Relaxed structures: HfTi2N4

One point defect at a time was put into HfTi2N4: N vacancy (next to 4 Ti); Ti vacancy; He interstitial. The perfect cell has 42 atoms. Its lattice was held, and the atoms relaxed.

HfTi2N4 (Cmcm), relaxed in r2SCAN:
{"group": "Cmcm", "cell": {"a": 2.963, "b": 9.746, "c": 9.97}, "sites": [["Hf", "4c", 0, 0.1157, 0.25], ["N", "4a", 0, 0, 0], ["N", "4c", 0, 0.4595, 0.25], ["N", "8f", 0, 0.2688, 0.6186], ["Ti", "8f", 0, 0.3684, 0.0707]]}

HfTi2N4 (Cmcm), relaxed in PBEsol:
{"group": "Cmcm", "cell": {"a": 2.95, "b": 9.69, "c": 9.892}, "sites": [["Hf", "4c", 0, 0.1157, 0.25], ["N", "4a", 0, 0, 0], ["N", "4c", 0, 0.4577, 0.25], ["N", "8f", 0, 0.2689, 0.6196], ["Ti", "8f", 0, 0.3684, 0.0703]]}

A neutral N vacancy (next to 4 Ti) in HfTi2N4 (Cmcm), 42-atom cell, relaxed in r2SCAN:
{"group": "C2/m", "cell": {"a": 9.746, "b": 8.888, "c": 9.97, "beta": 90.0}, "sites": [["Hf", "4i", 0.1206, 0, 0.2564], ["Hf", "8j", 0.1132, 0.3338, 0.2527], ["N", "2c", 0, 0, 0.5], ["N", "4g", 0, 0.333, 0], ["N", "4h", 0, 0.3331, 0.5], ["N", "4i", 0.0433, 0.5, 0.7498], ["N", "4i", 0.2292, 0.5, 0.3814], ["N", "4i", 0.2339, 0.5, 0.1179], ["N", "8j", 0.0402, 0.1635, 0.7523], ["N", "8j", 0.2276, 0.1673, 0.1186], ["N", "8j", 0.2296, 0.1679, 0.3828], ["Ti", "4i", 0.1296, 0.5, 0.5691], ["Ti", "4i", 0.1298, 0.5, 0.9344], ["Ti", "8j", 0.1323, 0.1657, 0.5693], ["Ti", "8j", 0.1389, 0.1782, 0.9222]]}

A neutral N vacancy (next to 4 Ti) in HfTi2N4 (Cmcm), 42-atom cell, relaxed in PBEsol:
{"group": "C2/m", "cell": {"a": 9.69, "b": 8.849, "c": 9.892, "beta": 90.0}, "sites": [["Hf", "4i", 0.1208, 0, 0.2577], ["Hf", "8j", 0.1129, 0.3339, 0.2527], ["N", "2c", 0, 0, 0.5], ["N", "4g", 0, 0.3328, 0], ["N", "4h", 0, 0.3329, 0.5], ["N", "4i", 0.0452, 0.5, 0.75], ["N", "4i", 0.2291, 0.5, 0.3804], ["N", "4i", 0.2341, 0.5, 0.1189], ["N", "8j", 0.0415, 0.1629, 0.7523], ["N", "8j", 0.2273, 0.1674, 0.1195], ["N", "8j", 0.2299, 0.1681, 0.3822], ["Ti", "4i", 0.1298, 0.5, 0.5685], ["Ti", "4i", 0.13, 0.5, 0.9346], ["Ti", "8j", 0.1323, 0.1658, 0.5692], ["Ti", "8j", 0.1394, 0.1784, 0.9226]]}

A neutral Ti vacancy in HfTi2N4 (Cmcm), 42-atom cell, relaxed in r2SCAN:
41
Lattice="4.4439 4.8729 0 -4.4439 4.8729 0 0 0 9.9701" pbc="T T T"
N 1.481 4.934 0.031
Ti -0.108 3.568 0.675
Ti 3.071 3.568 0.675
N -1.376 2.16 1.14
N -0.106 7.033 1.14
N 1.481 2.201 1.178
Hf 1.481 6.096 2.311
Hf 0 1.154 2.515
N -0.003 4.485 2.491
N 2.966 4.485 2.491
Hf -1.481 6.027 2.515
N -2.963 4.544 2.603
N -1.508 2.269 3.84
N 1.481 2.29 3.828
N 0.027 7.142 3.84
Ti -2.963 3.67 4.152
Ti 0.006 3.613 4.277
Ti 2.956 3.613 4.277
N 1.481 4.882 5.008
N -1.476 4.856 5.079
N -0.005 9.729 5.079
Ti -0.042 6.125 5.733
Ti 3.005 6.125 5.733
Ti -2.963 6.163 5.709
N 0.01 2.616 6.181
N -1.491 7.489 6.181
N 1.481 7.365 6.701
Hf 1.481 3.685 7.514
Hf -1.431 3.867 7.519
N -2.963 5.343 7.49
N 0.064 5.267 7.457
N 2.899 5.267 7.457
Hf -0.05 8.74 7.519
N 1.481 7.344 8.2
N 0.003 2.644 8.794
N -1.484 7.517 8.794
Ti -0.012 6.172 9.307
Ti 2.975 6.172 9.307
Ti -2.963 5.994 9.378
N -1.388 4.865 9.769
N 4.351 4.865 9.769

A neutral Ti vacancy in HfTi2N4 (Cmcm), 42-atom cell, relaxed in PBEsol:
41
Lattice="4.4247 4.8452 0 -4.4247 4.8452 0 0 0 9.8924" pbc="T T T"
N 1.475 4.897 0.031
Ti -0.094 3.551 0.668
Ti 3.043 3.551 0.668
N -1.376 2.158 1.139
N -0.099 7.004 1.139
N 1.475 2.198 1.176
Hf 1.475 6.055 2.306
Hf 0 1.143 2.493
N -0.001 4.446 2.472
N 2.951 4.446 2.472
Hf -1.475 5.988 2.493
N -2.95 4.5 2.57
N -1.502 2.252 3.803
N 1.475 2.274 3.788
N 0.027 7.097 3.803
Ti -2.95 3.644 4.132
Ti 0.006 3.588 4.25
Ti 2.944 3.588 4.25
N -1.472 4.823 5.04
N 1.475 4.852 4.968
N -0.003 9.668 5.04
Ti -2.95 6.128 5.657
Ti -0.04 6.096 5.677
Ti 2.99 6.096 5.677
N 0.009 2.603 6.139
N -1.484 7.448 6.139
N 1.475 7.31 6.66
N -2.95 5.322 7.431
N 0.067 5.258 7.403
N 2.883 5.258 7.403
Hf 1.475 3.672 7.451
Hf -1.419 3.851 7.459
Hf -0.056 8.696 7.459
N 1.475 7.29 8.128
N 0.006 2.625 8.715
N -1.481 7.47 8.715
Ti -0.01 6.144 9.243
Ti 2.96 6.144 9.243
Ti -2.95 5.97 9.299
N -1.385 4.835 9.696
N 4.335 4.835 9.696

A neutral He interstitial in HfTi2N4 (Cmcm), 42-atom cell, relaxed in r2SCAN:
{"group": "Amm2", "cell": {"a": 9.97, "b": 8.888, "c": 9.746}, "sites": [["He", "2b", 0.5, 0, 0.8093], ["Hf", "2a", 0, 0, 0.7814], ["Hf", "2b", 0.5, 0, 0.5478], ["Hf", "4d", 0, 0.1667, 0.2799], ["Hf", "4e", 0.5, 0.1651, 0.0475], ["N", "2a", 0, 0, 0.1269], ["N", "2b", 0.5, 0, 0.2064], ["N", "4c", 0.1309, 0, 0.3978], ["N", "4c", 0.2509, 0, 0.6651], ["N", "4c", 0.3603, 0, 0.9427], ["N", "4d", 0, 0.1656, 0.6246], ["N", "4e", 0.5, 0.1754, 0.6993], ["N", "8f", 0.1308, 0.167, 0.8966], ["N", "8f", 0.2455, 0.1676, 0.1679], ["N", "8f", 0.368, 0.1665, 0.4326], ["Ti", "4c", 0.1786, 0, 0.0343], ["Ti", "4c", 0.3211, 0, 0.2971], ["Ti", "8f", 0.1782, 0.1656, 0.5333], ["Ti", "8f", 0.3163, 0.1707, 0.7961]]}

A neutral He interstitial in HfTi2N4 (Cmcm), 42-atom cell, relaxed in PBEsol:
{"group": "Amm2", "cell": {"a": 9.892, "b": 8.849, "c": 9.69}, "sites": [["He", "2b", 0.5, 0, 0.8088], ["Hf", "2a", 0, 0, 0.7813], ["Hf", "2b", 0.5, 0, 0.5475], ["Hf", "4d", 0, 0.1668, 0.2803], ["Hf", "4e", 0.5, 0.165, 0.0474], ["N", "2a", 0, 0, 0.1251], ["N", "2b", 0.5, 0, 0.2079], ["N", "4c", 0.1299, 0, 0.3975], ["N", "4c", 0.2512, 0, 0.6651], ["N", "4c", 0.3613, 0, 0.9422], ["N", "4d", 0, 0.1656, 0.6229], ["N", "4e", 0.5, 0.176, 0.7014], ["N", "8f", 0.1298, 0.167, 0.8965], ["N", "8f", 0.2455, 0.1673, 0.1677], ["N", "8f", 0.3691, 0.1665, 0.433], ["Ti", "4c", 0.1784, 0, 0.0345], ["Ti", "4c", 0.3205, 0, 0.2969], ["Ti", "8f", 0.1788, 0.1658, 0.5334], ["Ti", "8f", 0.3164, 0.1703, 0.7962]]}
